Relaxed structures: SiSe2

The crystal structure of SiSe2 was changed from Ibam to octahedral (1T), pyrite or trigonal prismatic (2H). The composition was held, and the atoms and the lattice relaxed within each structure's symmetry.

SiSe2 (P-3m1), relaxed in PBE+D3(BJ) (VASP):
{"group": "P-3m1", "cell": {"a": 3.473, "c": 6.012}, "sites": [["Se", "2d", "1/3", "2/3", 0.2389], ["Si", "1a", 0, 0, 0]]}

SiSe2 (Pa-3), relaxed in PBE+D3(BJ) (VASP):
{"group": "Pa-3", "cell": {"a": 6.119}, "sites": [["Se", "8c", 0.1489, 0.6489, 0.8511], ["Si", "4a", 0, 0, 0]]}

SiSe2 (P63/mmc), unstable to distortion according to a learned potential, relaxed in PBE+D3(BJ) (VASP):
{"group": "P6_3/mmc", "cell": {"a": 3.468, "c": 11.37}, "sites": [["Se", "4f", "1/3", "2/3", 0.6114], ["Si", "2c", "1/3", "2/3", 0.25]]}
